Orthorhombic RuV2NbO8 from first principles

RuV2NbO8 was derived from TiV2NbO8 (Cmmm; itself made from VO2 by substitution) by replacing Ti by Ru.

PBEsol: plane-wave DFT (VASP), gave the structure
SevenNet-0: machine-learned potential, relaxed for itself

Computing times, on virtual CPUs of a shared server
Method | k-points | One run
PBEsol (VASP) | 7×7×6 | 3.1 min on 8 CPUs
SevenNet-0 | n/a | under 1 s on 1 CPU
One run is the wall time to compute the 12-atom cell from scratch, at fixed geometry with those k-points, plus any analysis of its bands, orbitals and charges, which differs between methods.

A machine-learned potential finds that this structure, once disturbed, distorts and gains at least 18 meV per atom. The density of states is a broadened average over interpolated bands, and can be 20% or more from the value at the Fermi level itself. PBEsol often misses the gap of magnetic compounds like this one. The spins were started parallel, and another order may lie lower.

The crystal is orthorhombic, Cmmm (No. 65), with a = 6.570 Å, b = 6.672 Å, c = 5.591 Å. Its sites are O 8n (0, 0.284, 0.252), 4g (0.202, 0, 0), 4h (0.196, 0, 1/2); Ru 2b (0, 1/2, 0); V 4k (0, 0, 0.236); Nb 2c (0, 1/2, 1/2).

At 0 K, SevenNet-0 finds it unstable, with imaginary vibration in a supercell of 48 atoms (down to 40i cm⁻¹).

Formation energy (eV/atom): PBEsol gives −2.254
Spin moment per atom (μB): PBEsol gives 0.04
Volume per atom (Å³): PBEsol gives 10.21, SevenNet-0 gives 11.07
Bulk modulus (GPa): SevenNet-0 gives 193
Density of states within 0.4 eV of E_F (states/eV per atom): PBEsol gives 0.41

It has no band gap in PBEsol, and the states at the Fermi level are mainly V d and Ru d.